Relaxed structures: InGaSe2

One point defect at a time was put into InGaSe2: In-on-Se antisite (site 1 of 4); In vacancy (next to 1 In and 3 Se). The perfect cell has 48 atoms. Its lattice was held, and the atoms relaxed.

InGaSe2 (P-6m2), relaxed in r2SCAN+rVV10:
{"group": "P-6m2", "cell": {"a": 3.879, "c": 33.011}, "sites": [["Ga", "2g", 0, 0, 0.0369], ["Ga", "2h", "1/3", "2/3", 0.2864], ["In", "2g", 0, 0, 0.4579], ["In", "2h", "1/3", "2/3", 0.2073], ["Se", "2h", "1/3", "2/3", 0.0702], ["Se", "2h", "1/3", "2/3", 0.4172], ["Se", "2i", "2/3", "1/3", 0.1666], ["Se", "2i", "2/3", "1/3", 0.3201]]}

A neutral In-on-Se antisite (site 1 of 4) in InGaSe2 (P-6m2), 48-atom cell, spin-polarized, relaxed in r2SCAN+D3(BJ):
{"group": "P31m", "cell": {"a": 6.725, "c": 33.029}, "sites": [["Ga", "3c", 0, 0.3284, 0.2939], ["Ga", "3c", 0, 0.3332, 0.7121], ["Ga", "3c", 0, 0.6679, 0.9568], ["Ga", "3c", 0, 0.6689, 0.0304], ["In", "1a", 0, 0, 0.1363], ["In", "3c", 0, 0.2888, 0.2145], ["In", "3c", 0, 0.3332, 0.7909], ["In", "3c", 0, 0.6668, 0.5449], ["In", "3c", 0, 0.6669, 0.4611], ["Se", "1a", 0, 0, 0.3293], ["Se", "1a", 0, 0, 0.6789], ["Se", "1a", 0, 0, 0.8315], ["Se", "2b", "1/3", "2/3", 0.1768], ["Se", "2b", "1/3", "2/3", 0.3264], ["Se", "2b", "1/3", "2/3", 0.679], ["Se", "2b", "1/3", "2/3", 0.8314], ["Se", "3c", 0, 0.3334, 0.5855], ["Se", "3c", 0, 0.3338, 0.4208], ["Se", "3c", 0, 0.3344, 0.9241], ["Se", "3c", 0, 0.3358, 0.064]]}

A neutral In-on-Se antisite (site 1 of 4) in InGaSe2 (P-6m2), 48-atom cell, spin-polarized, relaxed in rVV10:
{"group": "P31m", "cell": {"a": 6.897, "c": 32.71}, "sites": [["Ga", "3c", 0, 0.3292, 0.2952], ["Ga", "3c", 0, "1/3", 0.7109], ["Ga", "3c", 0, 0.6673, 0.9557], ["Ga", "3c", 0, 0.6688, 0.0316], ["In", "1a", 0, 0, 0.1349], ["In", "3c", 0, 0.2906, 0.2132], ["In", "3c", 0, 0.3333, 0.792], ["In", "3c", 0, 0.6668, 0.5459], ["In", "3c", 0, 0.6671, 0.4598], ["Se", "1a", 0, 0, 0.3313], ["Se", "1a", 0, 0, 0.677], ["Se", "1a", 0, 0, 0.8333], ["Se", "2b", "1/3", "2/3", 0.1747], ["Se", "2b", "1/3", "2/3", 0.3287], ["Se", "2b", "1/3", "2/3", 0.677], ["Se", "2b", "1/3", "2/3", 0.8333], ["Se", "3c", 0, 0.3334, 0.5872], ["Se", "3c", 0, 0.3339, 0.4188], ["Se", "3c", 0, 0.334, 0.9222], ["Se", "3c", 0, 0.3355, 0.0661]]}

A neutral In-on-Se antisite (site 1 of 4) in InGaSe2 (P-6m2), 48-atom cell, spin-polarized, relaxed in r2SCAN+rVV10:
{"group": "P31m", "cell": {"a": 6.718, "c": 33.011}, "sites": [["Ga", "3c", 0, 0.3287, 0.2939], ["Ga", "3c", 0, 0.3332, 0.712], ["Ga", "3c", 0, 0.668, 0.9569], ["Ga", "3c", 0, 0.6691, 0.0306], ["In", "1a", 0, 0, 0.1364], ["In", "3c", 0, 0.2888, 0.2145], ["In", "3c", 0, 0.3332, 0.7909], ["In", "3c", 0, 0.6668, 0.5448], ["In", "3c", 0, 0.667, 0.4609], ["Se", "1a", 0, 0, 0.3294], ["Se", "1a", 0, 0, 0.6787], ["Se", "1a", 0, 0, 0.8316], ["Se", "2b", "1/3", "2/3", 0.1765], ["Se", "2b", "1/3", "2/3", 0.3266], ["Se", "2b", "1/3", "2/3", 0.6787], ["Se", "2b", "1/3", "2/3", 0.8315], ["Se", "3c", 0, 0.3334, 0.5856], ["Se", "3c", 0, 0.3338, 0.4205], ["Se", "3c", 0, 0.3345, 0.924], ["Se", "3c", 0, 0.3359, 0.0643]]}

A neutral In vacancy (next to 1 In and 3 Se) in InGaSe2 (P-6m2), 48-atom cell, spin-polarized, relaxed in r2SCAN+D3(BJ):
{"group": "P31m", "cell": {"a": 6.725, "c": 33.029}, "sites": [["Ga", "1a", 0, 0, 0.0362], ["Ga", "1a", 0, 0, 0.9622], ["Ga", "2b", "1/3", "2/3", 0.0362], ["Ga", "2b", "1/3", "2/3", 0.9622], ["Ga", "3c", 0, 0.6667, 0.7029], ["Ga", "3c", 0, 0.6667, 0.2952], ["In", "1a", 0, 0, 0.499], ["In", "2b", "1/3", "2/3", 0.457], ["In", "2b", "1/3", "2/3", 0.5411], ["In", "3c", 0, 0.6669, 0.2158], ["In", "3c", 0, 0.6669, 0.7823], ["Se", "3c", 0, 0.3335, 0.1751], ["Se", "3c", 0, 0.3335, 0.823], ["Se", "3c", 0, 0.3338, 0.6692], ["Se", "3c", 0, 0.3338, 0.3289], ["Se", "3c", 0, 0.6667, 0.0696], ["Se", "3c", 0, 0.6667, 0.9288], ["Se", "3c", 0, 0.7186, 0.433], ["Se", "3c", 0, 0.7186, 0.5651]]}

A neutral In vacancy (next to 1 In and 3 Se) in InGaSe2 (P-6m2), 48-atom cell, spin-polarized, relaxed in rVV10:
{"group": "P31m", "cell": {"a": 6.897, "c": 32.71}, "sites": [["Ga", "1a", 0, 0, 0.0374], ["Ga", "1a", 0, 0, 0.9609], ["Ga", "2b", "1/3", "2/3", 0.0374], ["Ga", "2b", "1/3", "2/3", 0.9609], ["Ga", "3c", 0, 0.6665, 0.7026], ["Ga", "3c", 0, 0.6665, 0.2955], ["In", "1a", 0, 0, 0.499], ["In", "2b", "1/3", "2/3", 0.4555], ["In", "2b", "1/3", "2/3", 0.5426], ["In", "3c", 0, 0.667, 0.7845], ["In", "3c", 0, 0.667, 0.2136], ["Se", "3c", 0, 0.3335, 0.8262], ["Se", "3c", 0, 0.3336, 0.1719], ["Se", "3c", 0, 0.3338, 0.6679], ["Se", "3c", 0, 0.3338, 0.3302], ["Se", "3c", 0, 0.6667, 0.0718], ["Se", "3c", 0, 0.6667, 0.9265], ["Se", "3c", 0, 0.7183, 0.5675], ["Se", "3c", 0, 0.7183, 0.4306]]}

A neutral In vacancy (next to 1 In and 3 Se) in InGaSe2 (P-6m2), 48-atom cell, spin-polarized, relaxed in r2SCAN+rVV10:
{"group": "P31m", "cell": {"a": 6.718, "c": 33.011}, "sites": [["Ga", "1a", 0, 0, 0.0362], ["Ga", "1a", 0, 0, 0.9621], ["Ga", "2b", "1/3", "2/3", 0.0362], ["Ga", "2b", "1/3", "2/3", 0.9621], ["Ga", "3c", 0, 0.6667, 0.2956], ["Ga", "3c", 0, 0.6667, 0.7025], ["In", "1a", 0, 0, 0.4991], ["In", "2b", "1/3", "2/3", 0.4571], ["In", "2b", "1/3", "2/3", 0.541], ["In", "3c", 0, 0.6669, 0.782], ["In", "3c", 0, 0.6669, 0.2162], ["Se", "3c", 0, 0.3335, 0.1753], ["Se", "3c", 0, 0.3335, 0.8229], ["Se", "3c", 0, 0.3338, 0.3295], ["Se", "3c", 0, 0.3338, 0.6686], ["Se", "3c", 0, 0.6667, 0.0697], ["Se", "3c", 0, 0.6667, 0.9285], ["Se", "3c", 0, 0.719, 0.5651], ["Se", "3c", 0, 0.719, 0.433]]}
